Relaxed structures from a DFT study of interstitial H in HfO2 (P42/nmc)

They can include metastable forms and reference structures, such as a clean host or a free molecule. Learned potentials proposed many of the starting structures, and made any amorphous part.

A periodic cell (HHf20O40, charge -3), relaxed in DD-RSH-CAM:
61
Lattice="3.5764 7.1528 -5.2019 3.5764 7.1528 5.2019 7.1528 -3.5764 -5.2019" pbc="T T T"
O 9.904 2.581 -8
O 8.283 4.699 -7.693
Hf 6.544 4.469 -6.604
Hf 9.836 4.178 -6.398
O 10.216 6.146 -5.833
O 6.171 6.23 -5.382
O 13.397 9.973 -5.437
O 10.06 2.432 -5.308
O 6.035 2.907 -5.303
O 8.256 7.787 -5.067
O 7.95 0.805 -5.024
O 8.146 4.532 -5.009
O 11.714 8.096 -4.956
O 4.085 4.554 -4.583
Hf 11.555 6.215 -4.091
Hf 8.055 2.655 -3.963
Hf 4.44 6.512 -4.043
Hf 8.052 9.567 -4.038
H 6.234 8.161 -3.888
Hf 8.335 -0.897 -3.779
Hf 7.805 6.22 -3.767
Hf 11.614 9.822 -3.848
Hf 4.456 2.761 -3.728
O 6.362 -0.513 -3.236
O 9.753 5.873 -3.236
O 2.543 2.609 -2.866
O 9.784 2.78 -2.867
O 6.324 2.619 -2.85
O 9.755 9.934 -2.788
O 6.525 10.153 -2.777
O 6.022 6.08 -2.735
O 11.386 7.816 -2.511
O 8.183 0.932 -2.385
O 7.907 4.474 -2.366
O 8.077 7.961 -2.411
O 4.423 8.137 -2.405
O 4.467 1.03 -2.327
O 4.373 4.098 -1.982
O 8.167 12.037 -1.961
Hf 9.787 4.541 -1.453
Hf 6.33 0.806 -1.449
Hf 2.696 0.885 -1.369
Hf 2.399 4.464 -1.419
Hf 6.252 8 -1.251
Hf 6.187 4.39 -1.154
Hf 9.832 8.325 -1.203
Hf 6.337 11.676 -1.17
O 9.441 6.36 -0.639
O 6.379 6.26 -0.263
O 6.111 9.8 -0.325
O 6.274 2.526 -0.223
O 2.778 2.72 -0.231
O 0.66 1.131 0.13
O 4.54 7.88 0.229
O 7.964 8.193 0.237
O 7.959 4.404 0.264
O 4.862 4.371 0.626
Hf 8.144 6.282 1.123
Hf 4.514 6.166 1.474
O 6.424 6.342 2.367
O 4.501 7.931 2.866
